Relaxed structures: Mg14SnSb

One point defect at a time was put into Mg14SnSb: Sn-on-Mg antisite (site 1 of 7); Sb-on-Mg antisite (site 4 of 7); Sb-on-Mg antisite (site 5 of 7). The perfect cell has 32 atoms. Its lattice was held, and the atoms relaxed.

A neutral Sn-on-Mg antisite (site 1 of 7) in Mg14SnSb (Amm2), 32-atom cell, relaxed in PBEsol (VASP):
32
Lattice="0 6.7973 0 -10.0809 0 0 0 0 10.6261" pbc="T T T"
Mg -7.562 1.726 0.933
Mg -2.519 1.726 0.933
Mg -7.562 5.071 0.933
Mg -2.519 5.071 0.933
Sn 0 0 1.684
Mg 0 3.399 1.68
Sn -5.04 0 1.768
Sb -5.04 3.399 1.791
Mg -7.57 0 3.609
Mg -2.511 0 3.609
Mg -7.564 3.399 3.612
Mg -2.517 3.399 3.612
Mg 0 1.737 4.33
Mg 0 5.06 4.33
Mg -5.04 1.692 4.402
Mg -5.04 5.105 4.402
Mg -7.566 1.716 6.235
Mg -2.515 1.716 6.235
Mg -7.566 5.081 6.235
Mg -2.515 5.081 6.235
Mg 0 0 6.965
Mg 0 3.399 6.979
Sb -5.04 0 7.115
Sn -5.04 3.399 7.089
Mg -7.569 0 8.909
Mg -2.512 0 8.909
Mg -7.586 3.399 8.923
Mg -2.495 3.399 8.923
Mg 0 1.705 9.633
Mg 0 5.093 9.633
Mg -5.04 1.723 9.722
Mg -5.04 5.075 9.722

A neutral Sb-on-Mg antisite (site 4 of 7) in Mg14SnSb (Amm2), 32-atom cell, relaxed in PBEsol (VASP):
32
Lattice="0 6.7973 0 -10.0809 0 0 0 0 10.6261" pbc="T T T"
Mg -7.55 1.714 0.903
Mg -2.531 1.714 0.903
Mg -7.593 5.09 0.958
Mg -2.488 5.09 0.958
Sn -5.04 0.001 1.739
Mg 0 0.02 1.658
Mg 0 3.377 1.685
Sb -5.04 3.433 1.789
Mg -7.566 0.018 3.59
Mg -2.515 0.018 3.59
Mg -7.589 3.377 3.613
Mg -2.492 3.377 3.613
Mg 0 5.112 4.322
Sb 0 1.646 4.418
Mg -5.04 1.69 4.403
Mg -5.04 5.123 4.395
Mg -7.543 1.687 6.241
Mg -2.538 1.687 6.241
Mg -7.552 5.102 6.235
Mg -2.529 5.102 6.235
Mg 0 3.443 6.96
Mg 0 6.74 6.994
Sn -5.04 3.421 7.086
Sb -5.04 6.786 7.169
Mg -7.587 3.404 8.885
Mg -2.494 3.404 8.885
Mg -7.59 6.792 8.913
Mg -2.49 6.792 8.913
Mg 0 1.705 9.622
Mg -5.04 1.729 9.709
Mg -5.04 5.075 9.735
Mg 0 5.089 9.66

A neutral Sb-on-Mg antisite (site 5 of 7) in Mg14SnSb (Amm2), 32-atom cell, relaxed in PBEsol (VASP):
32
Lattice="0 6.7973 0 -10.0809 0 0 0 0 10.6261" pbc="T T T"
Mg -2.515 1.702 0.893
Mg -2.541 5.1 0.852
Mg -7.563 1.706 0.964
Mg -7.557 5.09 0.982
Mg -10.071 3.413 1.624
Mg -10.07 6.785 1.613
Sn -5.013 0.021 1.837
Sb -4.987 3.382 1.915
Mg -2.449 6.705 3.55
Mg -7.516 0.016 3.636
Mg -2.431 3.495 3.575
Mg -7.516 3.379 3.651
Mg -9.969 1.695 4.222
Mg -9.988 5.102 4.271
Mg -5.04 5.117 4.456
Mg -4.949 1.654 4.589
Sb -2.233 1.689 5.988
Mg -2.591 5.113 6.228
Mg -7.575 1.71 6.305
Mg -7.586 5.091 6.271
Mg -0.013 3.466 6.938
Mg 0 6.732 6.948
Sn -5.151 3.436 7.145
Sb -5.222 6.747 7.224
Mg -2.592 0.05 8.829
Mg -2.585 3.361 8.818
Mg -7.636 3.428 8.968
Mg -7.647 6.77 8.995
Mg -0.033 1.702 9.6
Mg -0.086 5.1 9.59
Mg -5.095 1.721 9.757
Mg -5.077 5.074 9.785
